Ba2Ir2CuRhB4 (C222)

Ba2Ir2CuRhB4 was built from BaIrRhB2 (I-4m2) by replacing 50% of the Rh by Co in an ordered pattern, then replacing Co by Cu.

Method
Our DFT code relaxed the cell in r2SCAN, with our DFT code's soft PAW datasets, plane waves to 500 eV, Gaussian smearing of 0.1 eV. A copy was also relaxed with PBEsol (our DFT code), the machine-learned potential PET-OMat-S and SCAN+rVV10 (VASP).

Computing times, on virtual CPUs of a shared AMD EPYC server
Method | k-points | One run
r2SCAN (our DFT code) | 6×6×6 | 1.8 min on 1 CPU
PBEsol (our DFT code) | 6×6×6 | 65 s on 1 CPU
r2SCAN+rVV10 (our DFT code) | 6×6×6 | 79 s on 1 CPU
SCAN+rVV10 (VASP) | 6×6×6 | not given
PET-OMat-S | n/a | under 1 s on 1 CPU
One run is the wall time to compute the 10-atom cell from scratch, at fixed geometry with those k-points, plus any analysis of its bands, orbitals and charges, which differs between methods.

SCAN+rVV10 is the meta-GGA SCAN with nonlocal correlation for dispersion forces. The density of states is a broadened average over interpolated bands, and can be 20% or more from the value at the Fermi level itself.

Structure
data_Ba2Ir2CuRhB4
_symmetry_space_group_name_H-M 'C222'
_symmetry_Int_Tables_number 21
_cell_length_a 5.437
_cell_length_b 11.699
_cell_length_c 5.434
_cell_angle_alpha 90
_cell_angle_beta 90
_cell_angle_gamma 90
loop_
_atom_site_label
_atom_site_fract_x
_atom_site_fract_y
_atom_site_fract_z
B1 0.2458 0.0733 0.2456
Cu1 0 0.5 0.5
Rh1 0 0 0
Ba1 0.25 0.25 0.7493
Ir1 0 0 0.5
Ir2 0 0.5 0

Properties
Property | r2SCAN | PBEsol | PET-OMat-S | SCAN+rVV10
Formation energy (eV/atom) | −0.414 | −0.330 | −0.316 | n/a
Volume per atom (Å³) | 17.28 | 16.76 | 17.55 | 16.88
Bulk modulus (GPa) | n/a | 92 | 90 | n/a
Density of states at E_F (states/eV per atom) | 0.44 | 0.45 | n/a | 0.42
Shear modulus (GPa) | n/a | 52 | 47 | n/a
Debye temperature from elasticity (K) | n/a | 317 | 305 | n/a
Highest phonon at Γ (cm⁻¹) | 640 | 643 | 616 | n/a

It has no band gap in r2SCAN.

Stability
At 0 K, r2SCAN finds no imaginary vibration at the zone centre.